Relaxed structures: Ga2AlP2N

Biaxial strain was applied to Ga2AlP2N in the (11-20) plane. Positive strain is tensile. Indices refer to the conventional cell of the ordered crystal (P3m1). The atoms and the rest of the lattice relaxed, so that the only stress is the imposed one.

Ga2AlP2N (P3m1), -0.5% biaxial strain in the (11-20) plane, relaxed in PBEsol (VASP):
{"group": "Cm", "cell": {"a": 6.278, "b": 3.658, "c": 8.861, "beta": 90.0}, "sites": [["Al", "2a", 0, 0, 0.0334], ["Ga", "2a", 0.1674, 0.5, 0.306], ["Ga", "2a", 0.3319, 0, 0.6674], ["N", "2a", 0.4995, 0.5, 0.2456], ["P", "2a", 0.1665, 0.5, 0.5687], ["P", "2a", 0.3347, 0, 0.9289]]}

Ga2AlP2N (P3m1), -1% biaxial strain in the (11-20) plane, relaxed in PBEsol (VASP):
{"group": "Cm", "cell": {"a": 6.247, "b": 3.672, "c": 8.817, "beta": 90.0}, "sites": [["Al", "2a", 0.0002, 0, 0.0333], ["Ga", "2a", 0.168, 0.5, 0.3057], ["Ga", "2a", 0.3304, 0, 0.6671], ["N", "2a", 0.4992, 0.5, 0.2461], ["P", "2a", 0.1662, 0.5, 0.5688], ["P", "2a", 0.3361, 0, 0.929]]}

Ga2AlP2N (P3m1), -1.5% biaxial strain in the (11-20) plane, relaxed in PBEsol (VASP):
{"group": "Cm", "cell": {"a": 6.215, "b": 3.686, "c": 8.772, "beta": 90.0}, "sites": [["Al", "2a", 0.0006, 0, 0.0332], ["Ga", "2a", 0.1684, 0.5, 0.3054], ["Ga", "2a", 0.3288, 0, 0.6668], ["N", "2a", 0.4989, 0.5, 0.2465], ["P", "2a", 0.1658, 0.5, 0.5689], ["P", "2a", 0.3376, 0, 0.9292]]}

Ga2AlP2N (P3m1), -1.5% biaxial strain in the (11-20) plane, other dimensions held, relaxed in PBEsol (VASP):
{"group": "Cm", "cell": {"a": 6.215, "b": 3.643, "c": 8.772, "beta": 90.0}, "sites": [["Al", "2a", 0.0005, 0, 0.0335], ["Ga", "2a", 0.1676, 0.5, 0.3055], ["Ga", "2a", 0.3305, 0, 0.6672], ["N", "2a", 0.4995, 0.5, 0.2467], ["P", "2a", 0.166, 0.5, 0.5683], ["P", "2a", 0.336, 0, 0.9288]]}
